Relaxed structures: Y4Au3Zn

One point defect at a time was put into Y4Au3Zn: Zn vacancy; Y vacancy (next to 3 Au and 4 Zn); Y-on-Au antisite (site 2 of 3). The perfect cell has 32 atoms. Its lattice was held, and the atoms relaxed.

Y4Au3Zn (Pmm2), relaxed in r2SCAN:
{"group": "Pmm2", "cell": {"a": 3.729, "b": 4.602, "c": 11.048}, "sites": [["Au", "1a", 0, 0, 0.2725], ["Au", "1b", 0, 0.5, 0.4472], ["Au", "1c", 0.5, 0, 0.7816], ["Y", "1a", 0, 0, 0.9992], ["Y", "1b", 0, 0.5, 0.7183], ["Y", "1c", 0.5, 0, 0.4991], ["Y", "1d", 0.5, 0.5, 0.2217], ["Zn", "1d", 0.5, 0.5, 0.9393]]}

Y4Au3Zn (Pmm2), relaxed in PBEsol:
{"group": "Pmm2", "cell": {"a": 3.674, "b": 4.578, "c": 10.912}, "sites": [["Au", "1a", 0, 0, 0.2739], ["Au", "1b", 0, 0.5, 0.446], ["Au", "1c", 0.5, 0, 0.7822], ["Y", "1a", 0, 0, 0.0002], ["Y", "1b", 0, 0.5, 0.7175], ["Y", "1c", 0.5, 0, 0.5], ["Y", "1d", 0.5, 0.5, 0.2205], ["Zn", "1d", 0.5, 0.5, 0.9387]]}

A neutral Zn vacancy in Y4Au3Zn (Pmm2), 32-atom cell, relaxed in r2SCAN:
{"group": "Fmm2", "cell": {"a": 9.204, "b": 14.917, "c": 22.095}, "sites": [["Au", "8b", 0.25, 0.25, 0.4839], ["Au", "8c", 0, 0.1241, 0.6511], ["Au", "8c", 0, 0.1258, 0.1509], ["Au", "8d", 0.2468, 0, 0.4849], ["Au", "16e", 0.2499, 0.1241, 0.7395], ["Y", "4a", 0, 0, 0.2657], ["Y", "4a", 0, 0, 0.7618], ["Y", "8b", 0.25, 0.25, 0.1253], ["Y", "8c", 0, 0.1236, 0.0139], ["Y", "8c", 0, 0.1279, 0.5158], ["Y", "8c", 0, 0.2493, 0.764], ["Y", "8d", 0.2465, 0, 0.1258], ["Y", "16e", 0.2478, 0.1249, 0.8766], ["Zn", "4a", 0, 0, 0.4057], ["Zn", "8c", 0, 0.2468, 0.4039]]}

A neutral Zn vacancy in Y4Au3Zn (Pmm2), 32-atom cell, relaxed in PBEsol:
{"group": "Fmm2", "cell": {"a": 9.156, "b": 14.695, "c": 21.824}, "sites": [["Au", "8b", 0.25, 0.25, 0.4836], ["Au", "8c", 0, 0.1239, 0.6521], ["Au", "8c", 0, 0.1258, 0.1512], ["Au", "8d", 0.2469, 0, 0.4846], ["Au", "16e", 0.2499, 0.124, 0.7388], ["Y", "4a", 0, 0, 0.2661], ["Y", "4a", 0, 0, 0.7633], ["Y", "8b", 0.25, 0.25, 0.1249], ["Y", "8c", 0, 0.1234, 0.0138], ["Y", "8c", 0, 0.1272, 0.5165], ["Y", "8c", 0, 0.2497, 0.7645], ["Y", "8d", 0.2467, 0, 0.1253], ["Y", "16e", 0.2467, 0.1246, 0.8761], ["Zn", "4a", 0, 0, 0.4058], ["Zn", "8c", 0, 0.2456, 0.4042]]}

A neutral Y vacancy (next to 3 Au and 4 Zn) in Y4Au3Zn (Pmm2), 32-atom cell, relaxed in r2SCAN:
{"group": "Fmm2", "cell": {"a": 9.204, "b": 14.917, "c": 22.095}, "sites": [["Au", "4a", 0, 0, 0.3643], ["Au", "4a", 0, 0, 0.858], ["Au", "8b", 0.25, 0.25, 0.2756], ["Au", "8c", 0, 0.1212, 0.6107], ["Au", "8c", 0, 0.1252, 0.108], ["Au", "8c", 0, 0.2491, 0.8646], ["Au", "8d", 0.2458, 0, 0.2767], ["Y", "4a", 0, 0, 0.5003], ["Y", "8b", 0.25, 0.25, 0.1393], ["Y", "8c", 0, 0.125, 0.7511], ["Y", "8c", 0, 0.1262, 0.2503], ["Y", "8c", 0, 0.246, 0.5015], ["Y", "8d", 0.2442, 0, 0.1414], ["Y", "16e", 0.2496, 0.1259, 0.8899], ["Zn", "16e", 0.2407, 0.1186, 0.0305]]}

A neutral Y vacancy (next to 3 Au and 4 Zn) in Y4Au3Zn (Pmm2), 32-atom cell, relaxed in PBEsol:
{"group": "Fmm2", "cell": {"a": 9.156, "b": 14.695, "c": 21.824}, "sites": [["Au", "4a", 0, 0, 0.3635], ["Au", "4a", 0, 0, 0.8588], ["Au", "8b", 0.25, 0.25, 0.2759], ["Au", "8c", 0, 0.121, 0.6101], ["Au", "8c", 0, 0.1232, 0.1077], ["Au", "8c", 0, 0.2498, 0.364], ["Au", "8d", 0.2463, 0, 0.2778], ["Y", "4a", 0, 0, 0.4993], ["Y", "8b", 0.25, 0.25, 0.1387], ["Y", "8c", 0, 0.125, 0.7509], ["Y", "8c", 0, 0.1261, 0.2495], ["Y", "8c", 0, 0.2463, 0.5015], ["Y", "8d", 0.2459, 0, 0.1427], ["Y", "16e", 0.2486, 0.1257, 0.8904], ["Zn", "16e", 0.2391, 0.1155, 0.0304]]}

A neutral Y-on-Au antisite (site 2 of 3) in Y4Au3Zn (Pmm2), 32-atom cell, relaxed in r2SCAN:
{"group": "Fmm2", "cell": {"a": 9.204, "b": 14.917, "c": 22.095}, "sites": [["Au", "4a", 0, 0, 0.5274], ["Au", "8b", 0.25, 0.25, 0.1141], ["Au", "8c", 0, 0.2278, 0.0258], ["Au", "8d", 0.2462, 0, 0.1127], ["Au", "16e", 0.2463, 0.1256, 0.3582], ["Y", "4a", 0, 0, 0.0327], ["Y", "4a", 0, 0, 0.3904], ["Y", "4a", 0, 0, 0.8831], ["Y", "8b", 0.25, 0.25, 0.2524], ["Y", "8c", 0, 0.1266, 0.6384], ["Y", "8c", 0, 0.1336, 0.1488], ["Y", "8c", 0, 0.2424, 0.8909], ["Y", "8d", 0.2488, 0, 0.2486], ["Y", "16e", 0.2251, 0.1321, 0.4976], ["Zn", "8c", 0, 0.1247, 0.7776], ["Zn", "8c", 0, 0.1255, 0.2834]]}

A neutral Y-on-Au antisite (site 2 of 3) in Y4Au3Zn (Pmm2), 32-atom cell, relaxed in PBEsol:
{"group": "Fmm2", "cell": {"a": 9.156, "b": 14.695, "c": 21.824}, "sites": [["Au", "4a", 0, 0, 0.5282], ["Au", "8b", 0.25, 0.25, 0.1131], ["Au", "8c", 0, 0.2281, 0.0267], ["Au", "8d", 0.2476, 0, 0.1123], ["Au", "16e", 0.2471, 0.1258, 0.3579], ["Y", "4a", 0, 0, 0.0321], ["Y", "4a", 0, 0, 0.3907], ["Y", "4a", 0, 0, 0.8836], ["Y", "8b", 0.25, 0.25, 0.2513], ["Y", "8c", 0, 0.1269, 0.639], ["Y", "8c", 0, 0.1324, 0.1491], ["Y", "8c", 0, 0.2433, 0.8914], ["Y", "8d", 0.2496, 0, 0.2485], ["Y", "16e", 0.2258, 0.1318, 0.4973], ["Zn", "8c", 0, 0.1255, 0.7782], ["Zn", "8c", 0, 0.1259, 0.2837]]}
